Relaxed structures: Pt9CuSn2

In Pt9CuSn2, one Pt atom in 18 (site 4 of 4) was replaced by Ga, Pd or Ag. All runs used one cell of 24 atoms, in which the atoms and the lattice relaxed.

Pt9CuSn2 (P4/mmm), relaxed in HSE06:
{"group": "P4/mmm", "cell": {"a": 3.967, "c": 11.868}, "sites": [["Cu", "1c", 0.5, 0.5, 0], ["Pt", "1a", 0, 0, 0], ["Pt", "2e", 0, 0.5, 0.5], ["Pt", "2g", 0, 0, 0.3302], ["Pt", "4i", 0, 0.5, 0.1571], ["Sn", "2h", 0.5, 0.5, 0.3243]]}

Pt9CuSn2 (P4/mmm), relaxed in HSEsol:
{"group": "P4/mmm", "cell": {"a": 3.936, "c": 11.766}, "sites": [["Cu", "1c", 0.5, 0.5, 0], ["Pt", "1a", 0, 0, 0], ["Pt", "2e", 0, 0.5, 0.5], ["Pt", "2g", 0, 0, 0.3301], ["Pt", "4i", 0, 0.5, 0.1569], ["Sn", "2h", 0.5, 0.5, 0.3242]]}

Ga substituting for Pt (site 4 of 4) in Pt9CuSn2 (P4/mmm), 1 in 18, relaxed in r2SCAN:
24
Lattice="3.9969 3.9207 0 3.9969 -3.9207 0 0 -3.9207 -12.0198" pbc="T T T"
Pt 3.997 -7.811 -11.984
Pt 3.997 -3.951 -11.984
Ga 3.997 -5.881 -10.321
Pt 1.998 -3.921 -10.116
Pt 5.995 -3.921 -10.116
Pt 3.997 -1.96 -10.074
Pt 3.997 -4.269 -8.129
Sn 2.216 -1.96 -8.059
Sn 5.778 -1.96 -8.059
Pt 3.997 0.348 -8.129
Pt 1.998 -3.921 -6.081
Pt 5.995 -3.921 -6.081
Pt 3.997 -1.96 -6.045
Pt 3.997 1.96 -5.84
Pt 3.997 -3.823 -3.973
Pt 3.997 -0.098 -3.973
Sn 1.957 -1.96 -3.863
Sn 6.037 -1.96 -3.863
Pt 3.997 -1.96 -1.862
Pt 1.998 0 -1.868
Pt 5.995 0 -1.868
Pt 3.997 1.96 -1.932
Cu 2.055 1.96 -0.01
Cu 5.939 1.96 -0.01

Ga substituting for Pt (site 4 of 4) in Pt9CuSn2 (P4/mmm), 1 in 18, relaxed in PBEsol:
24
Lattice="3.9731 3.9073 0 3.9731 -3.9073 0 0 -3.9073 -11.9467" pbc="T T T"
Pt 3.973 -7.792 -11.917
Pt 3.973 -3.929 -11.917
Ga 3.973 -5.861 -10.253
Pt 1.987 -3.907 -10.056
Pt 5.96 -3.907 -10.056
Pt 3.973 -1.954 -10.022
Pt 3.973 -4.208 -8.069
Pt 3.973 0.301 -8.069
Sn 2.182 -1.954 -8.01
Sn 5.764 -1.954 -8.01
Pt 1.987 -3.907 -6.03
Pt 5.96 -3.907 -6.03
Pt 3.973 -1.954 -5.993
Pt 3.973 1.954 -5.835
Pt 3.973 -3.831 -3.946
Pt 3.973 -0.076 -3.946
Sn 1.954 -1.954 -3.849
Sn 5.992 -1.954 -3.849
Pt 3.973 -1.954 -1.853
Pt 1.987 0 -1.858
Pt 5.96 0 -1.858
Pt 3.973 1.954 -1.917
Cu 2.035 1.954 -0.01
Cu 5.911 1.954 -0.01

Ga substituting for Pt (site 4 of 4) in Pt9CuSn2 (P4/mmm), 1 in 18, relaxed in HSE06:
24
Lattice="3.9839 3.9182 0 3.9839 -3.9182 0 0 -3.9182 -11.9881" pbc="T T T"
Pt 3.984 -7.811 -11.949
Pt 3.984 -3.944 -11.949
Ga 3.984 -5.877 -10.302
Pt 1.992 -3.918 -10.084
Pt 5.976 -3.918 -10.084
Pt 3.984 -1.959 -10.026
Pt 3.984 -4.239 -8.102
Pt 3.984 0.321 -8.102
Sn 2.191 -1.959 -8.032
Sn 5.777 -1.959 -8.032
Pt 1.992 -3.918 -6.058
Pt 5.976 -3.918 -6.058
Pt 3.984 -1.959 -6.043
Pt 3.984 1.959 -5.838
Pt 3.984 -3.814 -3.968
Pt 3.984 -0.104 -3.968
Sn 1.949 -1.959 -3.852
Sn 6.019 -1.959 -3.852
Pt 3.984 -1.959 -1.853
Pt 1.992 0 -1.871
Pt 5.976 0 -1.871
Pt 3.984 1.959 -1.94
Cu 2.054 1.959 -0.013
Cu 5.914 1.959 -0.013

Pd substituting for Pt (site 4 of 4) in Pt9CuSn2 (P4/mmm), 1 in 18, relaxed in r2SCAN:
24
Lattice="3.9782 3.9746 0 3.9782 -3.9746 0 0 -3.9746 -11.8874" pbc="T T T"
Cu 2.003 -5.962 -11.882
Cu 5.953 -5.962 -11.882
Pt 0 -3.974 -11.885
Pt 3.978 -3.975 -11.885
Pd 3.978 -5.962 -9.992
Pt 1.989 -3.975 -10.023
Pt 5.967 -3.975 -10.023
Pt 3.978 -1.987 -10.042
Pt 3.978 -3.935 -7.958
Sn 1.973 -1.987 -8.047
Sn 5.983 -1.987 -8.047
Pt 3.978 -0.04 -7.958
Pt 3.978 -5.962 -5.976
Pt 1.989 -3.975 -5.953
Pt 5.967 -3.975 -5.953
Pt 3.978 -1.987 -5.894
Pt 3.978 -4.006 -3.928
Sn 2 -1.987 -3.853
Sn 5.957 -1.987 -3.853
Pt 3.978 0.031 -3.928
Pt 3.978 -1.987 -1.866
Pt 1.989 0 -1.866
Pt 5.967 0 -1.866
Pt 3.978 1.987 -1.864

Pd substituting for Pt (site 4 of 4) in Pt9CuSn2 (P4/mmm), 1 in 18, relaxed in PBEsol:
24
Lattice="3.9568 3.9518 0 3.9568 -3.9518 0 0 -3.9518 -11.8343" pbc="T T T"
Cu 1.99 -5.928 -11.829
Cu 5.923 -5.928 -11.829
Pt 3.957 -3.951 -11.831
Pt 3.957 -0.001 -11.831
Pd 3.957 -5.928 -9.954
Pt 1.978 -3.952 -9.981
Pt 5.935 -3.952 -9.981
Pt 3.957 -1.976 -9.993
Sn 1.961 -1.976 -8.011
Sn 5.952 -1.976 -8.011
Pt 3.957 -3.92 -7.923
Pt 3.957 -0.032 -7.923
Pt 3.957 -5.928 -5.938
Pt 1.978 -3.952 -5.925
Pt 5.935 -3.952 -5.925
Pt 3.957 -1.976 -5.882
Pt 3.957 -3.973 -3.91
Pt 3.957 0.021 -3.91
Sn 1.986 -1.976 -3.838
Sn 5.927 -1.976 -3.838
Pt 3.957 -1.976 -1.853
Pt 1.978 0 -1.854
Pt 5.935 0 -1.854
Pt 3.957 1.976 -1.855

Pd substituting for Pt (site 4 of 4) in Pt9CuSn2 (P4/mmm), 1 in 18, relaxed in HSE06:
24
Lattice="3.9742 3.9682 0 3.9742 -3.9682 0 0 -3.9682 -11.8362" pbc="T T T"
Pt 3.974 -7.933 -11.834
Cu 2.014 -5.952 -11.829
Cu 5.934 -5.952 -11.829
Pt 3.974 -3.972 -11.834
Pt 1.987 -3.968 -9.975
Pt 5.961 -3.968 -9.975
Pt 3.974 -1.984 -10.018
Pd 3.974 -5.952 -9.926
Sn 1.959 -1.984 -8.013
Sn 5.989 -1.984 -8.013
Pt 3.974 -3.887 -7.926
Pt 3.974 -0.081 -7.926
Pt 3.974 -5.952 -5.989
Pt 1.987 -3.968 -5.928
Pt 5.961 -3.968 -5.928
Pt 3.974 -1.984 -5.831
Pt 3.974 -4.036 -3.908
Pt 3.974 0.067 -3.908
Sn 2.006 -1.984 -3.839
Sn 5.942 -1.984 -3.839
Pt 3.974 -1.984 -1.876
Pt 1.987 0 -1.863
Pt 5.961 0 -1.863
Pt 3.974 1.984 -1.838

Ag substituting for Pt (site 4 of 4) in Pt9CuSn2 (P4/mmm), 1 in 18, relaxed in r2SCAN:
24
Lattice="3.9903 3.9701 0 3.9903 -3.9701 0 0 -3.9701 -11.9388" pbc="T T T"
Ag 3.99 -5.955 -10.147
Pt 1.995 -3.97 -10.056
Pt 5.985 -3.97 -10.056
Pt 3.99 -1.985 -10.024
Pt 3.99 -4.06 -7.982
Sn 2.059 -1.985 -8.045
Sn 5.922 -1.985 -8.045
Pt 3.99 0.09 -7.982
Pt 1.995 -3.97 -5.985
Pt 5.985 -3.97 -5.985
Pt 3.99 -1.985 -5.971
Pt 3.99 1.985 -5.895
Pt 3.99 -3.922 -3.945
Sn 1.996 -1.985 -3.864
Sn 5.985 -1.985 -3.864
Pt 3.99 -0.048 -3.945
Pt 3.99 1.985 -1.967
Pt 1.995 0 -1.878
Pt 5.985 0 -1.878
Pt 3.99 -1.985 -1.822
Pt 3.99 0.069 -0.012
Cu 2.024 1.985 -0.016
Cu 5.956 1.985 -0.016
Pt 3.99 3.901 -0.012

Ag substituting for Pt (site 4 of 4) in Pt9CuSn2 (P4/mmm), 1 in 18, relaxed in PBEsol:
24
Lattice="3.9682 3.9503 0 3.9682 -3.9503 0 0 -3.9503 -11.8699" pbc="T T T"
Ag 3.968 -5.926 -10.068
Pt 1.984 -3.95 -10.003
Pt 5.952 -3.95 -10.003
Pt 3.968 -1.975 -9.982
Sn 2.032 -1.975 -8.002
Sn 5.905 -1.975 -8.002
Pt 3.968 -4.007 -7.938
Pt 3.968 0.057 -7.938
Pt 1.984 -3.95 -5.946
Pt 5.952 -3.95 -5.946
Pt 3.968 -1.975 -5.918
Pt 3.968 1.975 -5.893
Pt 3.968 -3.929 -3.921
Pt 3.968 -0.021 -3.921
Sn 1.989 -1.975 -3.844
Sn 5.947 -1.975 -3.844
Pt 1.984 0 -1.865
Pt 5.952 0 -1.865
Pt 3.968 1.975 -1.93
Pt 3.968 -1.975 -1.825
Pt 3.968 0.055 -0.011
Cu 2.003 1.975 -0.013
Cu 5.933 1.975 -0.013
Pt 3.968 3.896 -0.011

Ag substituting for Pt (site 4 of 4) in Pt9CuSn2 (P4/mmm), 1 in 18, relaxed in HSE06:
24
Lattice="3.9824 3.9647 0 3.9824 -3.9647 0 0 -3.9647 -11.9023" pbc="T T T"
Ag 3.982 -5.947 -10.101
Pt 1.991 -3.965 -10.02
Pt 5.974 -3.965 -10.02
Pt 3.982 -1.982 -9.997
Pt 3.982 -4.04 -7.956
Sn 2.055 -1.982 -8.017
Sn 5.91 -1.982 -8.017
Pt 3.982 0.075 -7.956
Pt 1.991 -3.965 -5.967
Pt 5.974 -3.965 -5.967
Pt 3.982 -1.982 -5.941
Pt 3.982 1.982 -5.89
Pt 3.982 -3.924 -3.933
Sn 1.99 -1.982 -3.852
Sn 5.974 -1.982 -3.852
Pt 3.982 -0.041 -3.933
Pt 3.982 1.982 -1.962
Pt 1.991 0 -1.875
Pt 5.974 0 -1.875
Pt 3.982 -1.982 -1.833
Pt 3.982 0.065 -0.013
Cu 2.013 1.982 -0.015
Cu 5.952 1.982 -0.015
Pt 3.982 3.9 -0.013

Ag substituting for Pt (site 4 of 4) in Pt9CuSn2 (P4/mmm), 1 in 18, relaxed in HSEsol:
24
Lattice="3.9517 3.9316 0 3.9517 -3.9316 0 0 -3.9316 -11.7937" pbc="T T T"
Ag 3.952 -5.897 -10.002
Pt 1.976 -3.932 -9.933
Pt 5.928 -3.932 -9.933
Pt 3.952 -1.966 -9.917
Pt 3.952 -3.991 -7.888
Sn 2.031 -1.966 -7.948
Sn 5.872 -1.966 -7.948
Pt 3.952 0.06 -7.888
Pt 1.976 -3.932 -5.912
Pt 5.928 -3.932 -5.912
Pt 3.952 -1.966 -5.876
Pt 3.952 1.966 -5.852
Pt 3.952 -3.907 -3.895
Pt 3.952 -0.025 -3.895
Sn 1.978 -1.966 -3.816
Sn 5.925 -1.966 -3.816
Pt 1.976 0 -1.855
Pt 5.928 0 -1.855
Pt 3.952 1.966 -1.927
Pt 3.952 -1.966 -1.82
Pt 3.952 0.056 -0.012
Cu 1.992 1.966 -0.012
Cu 5.911 1.966 -0.012
Pt 3.952 3.875 -0.012
